Crystal record: Ag2AlGaAs2I2 (C2)

This crystal was derived from AgAlAsI (I212121; itself made from CuAlSe2 by substitution) by replacing 50% of the Al by Ga in an ordered pattern.

The geometry is from r2SCAN (our DFT code, 500 eV cutoff) under symmetry constraints. Single-point runs followed with the hybrid PBE0@PBE (GPAW). Values from PBEsol (our DFT code) follow a separate relaxation.

Computing times, on virtual CPUs of a shared Intel Xeon (Granite Rapids) server
Method | k-points | One run
r2SCAN (our DFT code) | 5×5×5 | 3.4 min on 2 CPUs
r2SCAN (VASP) | 5×5×5 | not given
PBEsol (our DFT code) | 5×5×5 | 2.6 min on 1 CPU
r2SCAN+rVV10 (VASP) | 5×5×5 | not given
PBE0@PBE (GPAW) | 3×3×3 | not given
One run is the wall time to compute the 8-atom cell from scratch, at fixed geometry with those k-points, plus any analysis of its bands, orbitals and charges, which differs between methods.

Spin-orbit coupling is left out of the properties listed below, though the crystal holds I. The formation energy's elemental references include the I2 molecule.

The crystal is monoclinic (C2). Its primitive cell in extended XYZ format, in Å:
8
Lattice="-3.1028 3.139 6.0453 3.1028 -3.139 6.0453 3.0757 3.1115 -6.0453" pbc="T T T"
Ga -0.007 1.563 0.886
Al 3.082 1.549 -1.24
As 4.544 0.089 -0.006
As 1.621 3.008 -0.006
Ag -0.007 1.563 7.302
Ag 3.082 1.549 5.079
I -1.344 3.121 3.06
I 1.331 0.005 3.06

Al has 2 As at 2.41 and 2 I at 2.69 Å; Ga has 2 As at 2.35 and 2 I at 2.99 Å; Ag has 2 As at 2.54 and 2 I at 2.98 to 3.09 Å.

Property | r2SCAN | PBE0@PBE | PBEsol
Band gap (eV) | 1.04 | 2.03 | 0.57
Formation energy (eV/atom) | −0.270 | n/a | −0.182
Volume per atom (Å³) | 29.18 | n/a | 28.15
Bulk modulus (GPa) | n/a | n/a | 40
Harmonic-mean electron mass (m_e) | 0.136 | n/a | 0.089
Shear modulus (GPa) | n/a | n/a | 14

In r2SCAN the gap is direct. Local-orbital vdW-DF2 in the program SIESTA disagrees on the volume per atom, giving 32.93 Å³.

At 0 K, PBEsol finds a vibration that is very soft or unstable.